Crystal record: MgIn8 (I4/mmm)

The starting structure is a calculated one from the Alexandria database (agm003267063).

Method
The geometry is from r2SCAN (our DFT code, 500 eV cutoff) under symmetry constraints. Values from the hybrid HSE06 (our DFT code), PBEsol (our DFT code) and the machine-learned potential PET-OMAD-S follow a separate relaxation.

Computing times, on virtual CPUs of a shared AMD EPYC server
Method | k-points | One run
r2SCAN (our DFT code) | 7×7×7 | 54 s on 1 CPU
r2SCAN (VASP) | 7×7×7 | not given
PBEsol (our DFT code) | 7×7×7 | 39 s on 1 CPU
r2SCAN+SOC (our DFT code) | 7×7×7 | 73 s on 2 CPUs
HSE06 (our DFT code) | 7×7×7 | 42 s on 12 CPUs
PET-OMAD-S | n/a | under 1 s on 1 CPU
One run is the wall time to compute the 9-atom cell from scratch, at fixed geometry with those k-points, plus any analysis of its bands, orbitals and charges, which differs between methods.

HSE06 tends to make a metal's bands too wide and its moments too large, so a GGA is often nearer to measurement. The density of states is a broadened average over interpolated bands, and can be 20% or more from the value at the Fermi level itself.

Structure
The crystal is tetragonal (I4/mmm). Its primitive cell in extended XYZ format, in Å:
9
Lattice="-4.7749 4.7749 2.5173 4.7749 -4.7749 2.5173 4.7749 4.7749 -2.5173" pbc="T T T"
Mg 0 0 0
In 3.196 3.196 0
In 1.579 1.579 2.517
In 1.579 -1.579 2.517
In -1.579 1.579 2.517
In 3.177 0 0
In 6.373 0 0
In 0 3.177 0
In 0 6.373 0

Stability
At 0 K, PBEsol finds no imaginary vibration at the zone centre.

Properties
Property | r2SCAN | HSE06 | PBEsol | PET-OMAD-S
Formation energy (eV/atom) | −0.015 | −0.017 | −0.019 | −0.019
Volume per atom (Å³) | 25.51 | 25.93 | 24.94 | 24.90
Bulk modulus (GPa) | n/a | 40 | 44 | 42
Density of states at E_F (states/eV per atom) | 0.38 | 0.36 | 0.40 | n/a
Highest phonon at Γ (cm⁻¹) | n/a | 150 | 156 | 148

It has no band gap in r2SCAN, and the states at the Fermi level are mainly In p and In s. It has none in HSE06 either. With 9×9×9 k-points in place of 7×7×7, r2SCAN gives a density of states at E_F of 0.42 states/eV per atom. BEEF-vdW in the program VASP disagrees on the volume per atom, giving 27.80 Å³.